Relaxed structures: TiCoPtAl

Superlattices of TiCoPtAl and TaCoPtAl were built with (100) interfaces. Each has n planes of Ti and then n of Ta, and n was varied. Indices refer to the conventional cell of the ordered crystal (Pmma). Each stands free: its atoms and lattice relaxed, so the two kinds of layer share one in-plane lattice. The two pure crystals are given unstrained, in the same structure.

TaTiCo2Pt2Al2 (Pmm2), 1 + 1 superlattice, relaxed in PBEsol (VASP):
{"group": "Pmm2", "cell": {"a": 3.63, "b": 5.508, "c": 5.544}, "sites": [["Al", "2h", 0.5, 0.2488, 0.4963], ["Co", "2h", 0.5, 0.2453, 0.0035], ["Pt", "1a", 0, 0, 0.7269], ["Pt", "1b", 0, 0.5, 0.2741], ["Ta", "1b", 0, 0.5, 0.8012], ["Ti", "1a", 0, 0, 0.1983]]}

TaTiCo2Pt2Al2 (P2/m), 2 + 2 superlattice, relaxed in PBEsol (VASP):
{"group": "P2/m", "cell": {"a": 5.546, "b": 3.628, "c": 11.021, "beta": 90.02}, "sites": [["Al", "1e", 0.5, 0.5, 0], ["Al", "1h", 0.5, 0.5, 0.5], ["Al", "2n", 0.4897, 0.5, 0.2485], ["Co", "1b", 0, 0.5, 0], ["Co", "1f", 0, 0.5, 0.5], ["Co", "2n", 0.0041, 0.5, 0.2468], ["Pt", "2m", 0.2712, 0, 0.3757], ["Pt", "2m", 0.2773, 0, 0.8752], ["Ta", "2m", 0.203, 0, 0.6282], ["Ti", "2m", 0.1927, 0, 0.1224]]}

TaCoPtAl (Pmma), unstable to distortion according to a learned potential, relaxed in PBEsol (VASP):
{"group": "Pmma", "cell": {"a": 5.549, "b": 3.632, "c": 5.609}, "sites": [["Al", "2d", 0, 0.5, 0.5], ["Co", "2b", 0, 0.5, 0], ["Pt", "2e", 0.25, 0, 0.7285], ["Ta", "2e", 0.25, 0, 0.2033]]}
